Crystal record: RbCdHg3As3 (Pmm2)

RbCdHg3As3 was derived from CsHg4As3 (P4/mmm; itself made from CsCd4As3 by substitution) by replacing Cs by Rb, then replacing 25% of the Hg by Cd in an ordered pattern.

How was it computed?
We optimised the atoms and lattice with plane-wave PBE in Quantum ESPRESSO, keeping the symmetry. We then ran LAK (VASP) on the result. For comparison we relaxed it with the machine-learned potential MACE-MPA-0.

Computing times, on virtual CPUs of a shared server
Method | k-points | One run
PBE (Quantum ESPRESSO) | 7×7×5 | 2.6 min on 8 CPUs
LAK (VASP) | 7×7×5 | not given
MACE-MPA-0 | n/a | under 1 s on 1 CPU
One run is the wall time to compute the 8-atom cell from scratch, at fixed geometry with those k-points, plus any analysis of its bands, orbitals and charges, which differs between methods.

The density of states is a broadened average over interpolated bands, and can be 20% or more from the value at the Fermi level itself.

Where are the atoms?
The crystal is orthorhombic (Pmm2). Its primitive cell in POSCAR format:
RbCdHg3As3
1.0
5.2372 0 0
0 5.183 0
0 0 8.1026
As Rb Cd Hg
3 1 1 3
Direct
0.5 0.5 0.655
0.5 0.5 0.3451
0 0 0.9827
0 0 0.4994
0.5 0 0.8246
0 0.5 0.8118
0.5 0 0.1944
0 0.5 0.1871

What does the calculation predict?
Property | PBE | MACE-MPA-0 | LAK
Formation energy (eV/atom) | −0.041 | −0.050 | n/a
Volume per atom (Å³) | 27.49 | 27.74 | n/a
Bulk modulus (GPa) | n/a | 25 | n/a
Density of states within 0.4 eV of E_F (states/eV per atom) | 0.37 | n/a | 0.32

It has no band gap in PBE.

What is known of its stability?
At 0 K, MACE-MPA-0 finds a vibration that is very soft or unstable.